Relaxed structures: Si7GeSn6

In Si7GeSn6, one Sn atom in 12 (site 6 of 6) was replaced by Mg or Bi. All runs used one cell of 28 atoms, in which the atoms and the lattice relaxed.

Mg substituting for Sn (site 6 of 6) in Si7GeSn6 (Imm2), 1 in 12, relaxed in r2SCAN:
28
Lattice="4.1287 4.188 0 4.1292 -4.1884 0 2.0644 2.094 -21.2679" pbc="T T T"
Mg 4.129 2.094 -19.979
Sn 8.258 2.094 -19.973
Si 2.074 2.094 -18.374
Si 6.183 2.094 -18.374
Sn 6.193 0 -16.872
Sn 6.193 4.188 -16.873
Si 4.128 0.019 -15.281
Si 4.129 4.169 -15.281
Sn 4.129 2.094 -13.766
Sn 8.258 2.094 -13.809
Sn 6.181 -2.093 -11.891
Sn 6.206 2.092 -11.891
Si 2.064 0 -10.37
Si 6.193 0 -10.364
Si 4.126 0.003 -9.09
Si 4.132 4.184 -9.09
Sn 4.129 -2.094 -7.557
Sn 4.129 2.094 -7.55
Ge 6.191 -2.083 -5.96
Ge 6.195 2.082 -5.96
Sn 2.064 0 -4.407
Sn 6.193 0 -4.366
Si 4.109 0 -2.838
Si 4.149 4.187 -2.838
Si 4.129 -2.094 -1.564
Si 4.129 2.094 -1.563
Si 2.064 2.086 -0.302
Si 6.194 2.101 -0.302

Mg substituting for Sn (site 6 of 6) in Si7GeSn6 (Imm2), 1 in 12, relaxed in PBEsol:
28
Lattice="4.1086 4.1781 0 4.1081 -4.1776 0 2.0543 2.089 -21.2113" pbc="T T T"
Mg 4.108 2.089 -19.945
Sn 8.217 2.089 -19.926
Si 2.071 2.089 -18.333
Si 6.146 2.089 -18.333
Sn 6.163 0 -16.833
Sn 6.163 4.178 -16.835
Si 4.107 0.022 -15.246
Si 4.11 4.157 -15.246
Sn 8.217 2.089 -13.78
Sn 4.108 2.089 -13.732
Sn 6.148 -2.086 -11.856
Sn 6.178 2.087 -11.856
Si 2.054 0 -10.342
Si 6.163 0 -10.333
Si 4.104 0.005 -9.065
Si 4.113 4.174 -9.065
Sn 4.108 -2.089 -7.539
Sn 4.108 2.089 -7.53
Ge 6.16 -2.073 -5.937
Ge 6.165 2.074 -5.937
Sn 2.054 0 -4.391
Sn 6.163 0 -4.34
Si 4.084 0.001 -2.817
Si 4.133 4.177 -2.817
Si 4.108 -2.089 -1.557
Si 4.108 2.089 -1.556
Si 2.054 2.084 -0.3
Si 6.163 2.095 -0.3

Bi substituting for Sn (site 6 of 6) in Si7GeSn6 (Imm2), 1 in 12, relaxed in r2SCAN:
28
Lattice="4.2378 4.2131 0 4.2373 -4.2125 0 2.1189 2.1065 -20.7958" pbc="T T T"
Sn 8.475 2.107 -19.556
Bi 4.238 2.107 -19.545
Si 6.276 -2.106 -17.97
Si 6.437 2.106 -17.97
Sn 6.356 0 -16.455
Sn 6.357 4.213 -16.456
Si 4.237 0.01 -14.945
Si 4.238 4.203 -14.945
Sn 4.238 2.107 -13.424
Sn 8.475 2.107 -13.449
Sn 6.349 -2.105 -11.652
Sn 6.364 2.106 -11.652
Si 2.119 0 -10.136
Si 6.356 0 -10.135
Si 4.238 0.003 -8.91
Si 4.238 4.21 -8.91
Sn 4.237 -2.106 -7.386
Sn 4.238 2.107 -7.38
Ge 6.354 -2.106 -5.831
Ge 6.358 2.107 -5.831
Sn 2.119 0 -4.262
Sn 6.356 0 -4.269
Si 4.243 0.001 -2.757
Si 8.47 0 -2.757
Si 4.237 -2.106 -1.522
Si 4.238 2.107 -1.521
Si 6.356 -2.034 -0.359
Si 6.356 2.034 -0.359

Bi substituting for Sn (site 6 of 6) in Si7GeSn6 (Imm2), 1 in 12, relaxed in PBEsol:
28
Lattice="4.2275 4.2027 0 4.2274 -4.2025 0 2.1137 2.1013 -20.6913" pbc="T T T"
Bi 4.227 2.101 -19.457
Sn 8.455 2.101 -19.465
Si 6.263 -2.101 -17.886
Si 6.419 2.101 -17.886
Sn 6.341 0 -16.376
Sn 6.341 4.203 -16.377
Si 4.227 0.009 -14.872
Si 4.228 4.194 -14.872
Sn 4.227 2.101 -13.357
Sn 8.455 2.101 -13.381
Sn 6.333 -2.101 -11.59
Sn 6.349 2.101 -11.59
Si 2.114 0 -10.081
Si 6.341 0 -10.08
Si 4.228 0.004 -8.867
Si 4.227 4.199 -8.867
Sn 4.227 -2.101 -7.351
Sn 4.227 2.101 -7.343
Ge 2.111 2.099 -5.797
Ge 6.344 2.104 -5.797
Sn 2.114 0 -4.228
Sn 6.341 0 -4.241
Si 4.236 0.002 -2.733
Si 8.447 -0.002 -2.733
Si 4.227 -2.101 -1.513
Si 4.227 2.101 -1.511
Si 6.341 -2.029 -0.367
Si 6.341 2.029 -0.367
